Relaxed structures: Ba2TiSnO6

In Ba2TiSnO6, a fraction x of the Ti atoms was replaced by Nb. Every composition used one cell of 20 atoms with 2 of these sites, and the atoms and the lattice relaxed.

Ba4TiNbSn2O12 (I4/mmm), relaxed in PBEsol (VASP):
{"group": "I4/mmm", "cell": {"a": 5.809, "c": 16.373}, "sites": [["Ba", "8g", 0, 0.5, 0.1226], ["Nb", "2a", 0, 0, 0], ["O", "4e", 0, 0, 0.1207], ["O", "4e", 0, 0, 0.3818], ["O", "8f", 0.25, 0.25, 0.25], ["O", "8h", 0.2485, 0.2485, 0], ["Sn", "4e", 0, 0, 0.2521], ["Ti", "2b", 0, 0, 0.5]]}
